Crystal record: CaTlScN2 (R3m)

CaTlScN2 was modelled from CaTlInN2 (Cm; itself made from CaIn2N2 by substitution) by replacing In by Sc.

VASP relaxed the cell in PBEsol, with PBE PAW potentials (N, Ca_sv, Sc_sv, Tl_d), a 520 eV cutoff, Gaussian smearing of 0.02 eV. A copy was also relaxed with the machine-learned potential PET-OMat-S.

Computing times, on virtual CPUs of a shared server
Method | k-points | One run
PBEsol (VASP) | 9×9×4 | 1.7 min on 1 CPU
PET-OMat-S | n/a | under 1 s on 1 CPU
One run is the wall time to compute the 5-atom cell from scratch, at fixed geometry with those k-points, plus any analysis of its bands, orbitals and charges, which differs between methods.

Spin-orbit coupling is left out of the properties listed below, though the crystal holds Tl. In PBEsol, the valence edge lies off the points of symmetry and was only roughly located, which at times puts the hole mass 10% or more off.

{"space_group": "R3m (No. 160, hexagonal axes)", "abc_angstrom": [3.403, 3.403, 23.323], "angles": [90, 90, 120], "sites": [["N", "3a", 0, 0, 0.9072], ["N", "3a", 0, 0, 0.1074], ["Ca", "3a", 0, 0, 0.4945], ["Sc", "3a", 0, 0, 0.275], ["Tl", "3a", 0, 0, 0.7158]]}

Ca has 6 N at 2.33 to 2.70 Å; Sc has 3 N at 2.12 Å; Tl has 3 N at 2.39 Å.

Property | PBEsol | PET-OMat-S
Band gap (eV) | 1.83 | n/a
Formation energy (eV/atom) | −0.915 | −0.822
Volume per atom (Å³) | 15.59 | 16.31
Bulk modulus (GPa) | n/a | 80
Harmonic-mean hole mass (m_e) | 1.94 | n/a

In PBEsol the gap is indirect.

At 0 K, PET-OMat-S finds no imaginary vibration in a supercell of 80 atoms.